Computed properties of TiCoAs (Pnma)

The starting structure is a calculated one from the Materials Cloud three-dimensional crystals database, as copied in the data set Massive Atomic Diversity.

r2SCAN: meta-GGA DFT (our DFT code), gave the structure
HSE06: hybrid DFT (our DFT code), at the r2SCAN geometry
PBEsol: plane-wave DFT (our DFT code), relaxed for itself
SevenNet-l3i5: machine-learned potential, relaxed for itself

Computing times, on virtual CPUs of a shared AMD EPYC server
Method | k-points | One run
r2SCAN (our DFT code) | 5×9×5 | 74 s on 1 CPU
r2SCAN (VASP) | 5×9×5 | not given
PBEsol (our DFT code) | 5×9×5 | 54 s on 1 CPU
MS-B86bl (VASP) | 5×9×5 | not given
r2SCAN+rVV10 (our DFT code) | 5×9×5 | 54 s on 2 CPUs
HSE06 (our DFT code) | 5×9×5 | 54 s on 8 CPUs
SevenNet-l3i5 | n/a | under 1 s on 1 CPU
PBEsol+DMFT (w2dynamics) | 10×6×6 | not given
One run is the wall time to compute the 12-atom cell from scratch, at fixed geometry with those k-points, plus any analysis of its bands, orbitals and charges, which differs between methods. DMFT's k-points and times are for primitive cells, which can have fewer atoms, and one run covers its bands and all the iterations of its loop.

The properties listed below are for a state with no moment on Co. HSE06 tends to make a metal's bands too wide and its moments too large, so a GGA is often nearer to measurement. The density of states is a broadened average over interpolated bands, and can be 20% or more from the value at the Fermi level itself.

data_TiCoAs
_symmetry_space_group_name_H-M 'Pnma'
_symmetry_Int_Tables_number 62
_cell_length_a 6.201
_cell_length_b 3.679
_cell_length_c 6.988
_cell_angle_alpha 90
_cell_angle_beta 90
_cell_angle_gamma 90
loop_
_atom_site_label
_atom_site_fract_x
_atom_site_fract_y
_atom_site_fract_z
Ti1 0.0242 0.25 0.8154
Co1 0.1362 0.25 0.4377
As1 0.2614 0.25 0.1198

Property | r2SCAN | HSE06 | PBEsol | SevenNet-l3i5
Formation energy (eV/atom) | −0.784 | n/a | −0.884 | −0.821
Volume per atom (Å³) | 13.29 | n/a | 13.06 | 13.65
Bulk modulus (GPa) | n/a | n/a | 199 | 148
Density of states within 0.4 eV of E_F (states/eV per atom) | 0.51 | 0.25 | 0.57 | n/a
Shear modulus (GPa) | n/a | n/a | 107 | 55
Debye temperature from elasticity (K) | n/a | n/a | 524 | 381
Highest phonon at Γ (cm⁻¹) | n/a | n/a | 332 | 271

It has no band gap in r2SCAN, and the states at the Fermi level are mainly Co d and Ti d. It has none in HSE06 either. Dynamical mean-field theory (PBEsol+DMFT in w2dynamics; U = 7.3 eV and J = 0.88 eV on Co d; U = 3.7 eV and J = 0.57 eV on Ti d; a static U of 2 eV on As p) describes the paramagnet at 600 K. Such results depend on U and J, and some true Mott insulators stay metals. The paramagnet is a Fermi liquid. It has a mass enhancement of 1.3 and no large unscreened d moment.

At 0 K, PBEsol finds no imaginary vibration at the zone centre.